Hexagonal SnGe3Cl8 from first principles

SnGe3Cl8 was modelled from SnGe3I8 (P-6m2; itself made from GeI2 by substitution) by replacing I by Cl.

How was it computed?
Structure relaxed by rev-vdW-DF2 in the program VASP. Also run on that structure: the hybrid HSE06@PBE (GPAW).

Computing times, on virtual CPUs of a shared server
Method | k-points | One run
rev-vdW-DF2 (VASP) | 8×8×1 | not given
r2SCAN+rVV10 (VASP) | 8×8×1 | not given
HSE06@PBE (GPAW) | 5×5×1 | 2.7 min on 4 CPUs
One run is the wall time to compute the 12-atom cell from scratch, at fixed geometry with those k-points, plus any analysis of its bands, orbitals and charges, which differs between methods.

A machine-learned potential finds that this structure, once disturbed, distorts and gains at least 80 meV per atom. The HSE06@PBE k-mesh misses a band edge, which was reached by a step of 0.16 eV along the rev-vdW-DF2 bands.

What does the calculation predict?
Property | Method and value
Band gap (eV) | rev-vdW-DF2 gives 1.98, HSE06@PBE gives 2.73
Formation energy (eV/atom) | rev-vdW-DF2 gives −0.834
Volume per atom (Å³) | rev-vdW-DF2 gives 28.52
Harmonic-mean electron mass (m_e) | rev-vdW-DF2 gives 1.421

In rev-vdW-DF2 the gap is indirect; the valence edge is mainly Cl p and Sn s; the conduction edge is mainly Sn p and Cl p. Local-orbital PBE in the program GPAW disagrees on the harmonic-mean electron mass, giving 1.791 m_e.

Where are the atoms?
{"space_group": "P-6m2 (No. 187)", "abc_angstrom": [3.782, 3.782, 27.629], "angles": [90, 90, 120], "sites": [["Ge", "2i", 0.6667, 0.3333, 0.253], ["Ge", "1f", 0.6667, 0.3333, 0.5], ["Sn", "1e", 0.6667, 0.3333, 0], ["Cl", "2g", 0, 0, 0.0659], ["Cl", "2g", 0, 0, 0.1937], ["Cl", "2g", 0, 0, 0.3123], ["Cl", "2g", 0, 0, 0.4407]]}